Relaxed structures: Ti2SiGe3

A uniaxial stress strained Ti2SiGe3 along [001]. Positive strain is tensile. Indices refer to the conventional cell of the ordered crystal (C2). The atoms and the rest of the lattice relaxed, so that the only stress is the imposed one.

Ti2SiGe3 (C2), -1% uniaxial strain along [001], relaxed in r2SCAN (VASP):
{"group": "C2", "cell": {"a": 4.974, "b": 8.539, "c": 4.956, "beta": 119.35}, "sites": [["Ge", "2a", 0, 0.1677, 0], ["Ge", "2a", 0, 0.8342, 0], ["Ge", "2b", 0, 0.5823, 0.5], ["Si", "2b", 0, 0.9171, 0.5], ["Ti", "2a", 0, 0.4972, 0], ["Ti", "2b", 0, 0.2514, 0.5]]}

Ti2SiGe3 (C2), -1% uniaxial strain along [001], relaxed in PBE (GPAW):
{"group": "C2", "cell": {"a": 5.006, "b": 8.572, "c": 4.994, "beta": 119.35}, "sites": [["Ge", "2a", 0, 0.1685, 0], ["Ge", "2a", 0, 0.8332, 0], ["Ge", "2b", 0, 0.5815, 0.5], ["Si", "2b", 0, 0.9184, 0.5], ["Ti", "2a", 0, 0.4973, 0], ["Ti", "2b", 0, 0.2511, 0.5]]}

Ti2SiGe3 (C2), -0.5% uniaxial strain along [001], relaxed in r2SCAN (VASP):
{"group": "C2", "cell": {"a": 4.975, "b": 8.532, "c": 4.981, "beta": 119.56}, "sites": [["Ge", "2a", 0, 0.1681, 0], ["Ge", "2a", 0, 0.8347, 0], ["Ge", "2b", 0, 0.582, 0.5], ["Si", "2b", 0, 0.9166, 0.5], ["Ti", "2a", 0, 0.498, 0], ["Ti", "2b", 0, 0.2507, 0.5]]}

Ti2SiGe3 (C2), -0.5% uniaxial strain along [001], relaxed in PBE (GPAW):
{"group": "C2", "cell": {"a": 5.007, "b": 8.566, "c": 5.019, "beta": 119.55}, "sites": [["Ge", "2a", 0, 0.169, 0], ["Ge", "2a", 0, 0.8337, 0], ["Ge", "2b", 0, 0.5811, 0.5], ["Si", "2b", 0, 0.9179, 0.5], ["Ti", "2a", 0, 0.498, 0], ["Ti", "2b", 0, 0.2503, 0.5]]}

Ti2SiGe3 (C2), +0.5% uniaxial strain along [001], relaxed in r2SCAN (VASP):
{"group": "C2", "cell": {"a": 4.978, "b": 8.521, "c": 5.008, "beta": 119.5}, "sites": [["Ge", "2a", 0, 0.1644, 0], ["Ge", "2a", 0, 0.8312, 0], ["Ge", "2b", 0, 0.9185, 0.5], ["Si", "2b", 0, 0.5844, 0.5], ["Ti", "2a", 0, 0.5006, 0], ["Ti", "2b", 0, 0.2507, 0.5]]}

Ti2SiGe3 (C2), +0.5% uniaxial strain along [001], relaxed in PBE (GPAW):
{"group": "C2", "cell": {"a": 5.01, "b": 8.556, "c": 5.043, "beta": 119.43}, "sites": [["Ge", "2a", 0, 0.1653, 0], ["Ge", "2a", 0, 0.8302, 0], ["Ge", "2b", 0, 0.9197, 0.5], ["Si", "2b", 0, 0.5832, 0.5], ["Ti", "2a", 0, 0.5005, 0], ["Ti", "2b", 0, 0.2511, 0.5]]}

Ti2SiGe3 (C2), +1% uniaxial strain along [001], relaxed in r2SCAN (VASP):
{"group": "C2", "cell": {"a": 4.979, "b": 8.516, "c": 5.007, "beta": 119.16}, "sites": [["Ge", "2a", 0, 0.164, 0], ["Ge", "2a", 0, 0.8309, 0], ["Ge", "2b", 0, 0.9188, 0.5], ["Si", "2b", 0, 0.5849, 0.5], ["Ti", "2a", 0, 0.5, 0], ["Ti", "2b", 0, 0.2514, 0.5]]}

Ti2SiGe3 (C2), +1% uniaxial strain along [001], relaxed in PBE (GPAW):
{"group": "C2", "cell": {"a": 5.011, "b": 8.552, "c": 5.042, "beta": 119.09}, "sites": [["Ge", "2a", 0, 0.1648, 0], ["Ge", "2a", 0, 0.8298, 0], ["Ge", "2b", 0, 0.92, 0.5], ["Si", "2b", 0, 0.5837, 0.5], ["Ti", "2a", 0, 0.4999, 0], ["Ti", "2b", 0, 0.2518, 0.5]]}

Ti2SiGe3 (C2), +1% uniaxial strain along [001], other dimensions held, relaxed in r2SCAN (VASP):
{"group": "C2", "cell": {"a": 4.989, "b": 8.527, "c": 5.023, "beta": 119.34}, "sites": [["Ge", "2a", 0, 0.1642, 0], ["Ge", "2a", 0, 0.8312, 0], ["Ge", "2b", 0, 0.9186, 0.5], ["Si", "2b", 0, 0.5846, 0.5], ["Ti", "2a", 0, 0.5004, 0], ["Ti", "2b", 0, 0.251, 0.5]]}

Ti2SiGe3 (C2), +1% uniaxial strain along [001], other dimensions held, relaxed in PBE (GPAW):
{"group": "C2", "cell": {"a": 5.021, "b": 8.561, "c": 5.058, "beta": 119.27}, "sites": [["Ge", "2a", 0, 0.1651, 0], ["Ge", "2a", 0, 0.8301, 0], ["Ge", "2b", 0, 0.9197, 0.5], ["Si", "2b", 0, 0.5835, 0.5], ["Ti", "2a", 0, 0.5003, 0], ["Ti", "2b", 0, 0.2514, 0.5]]}
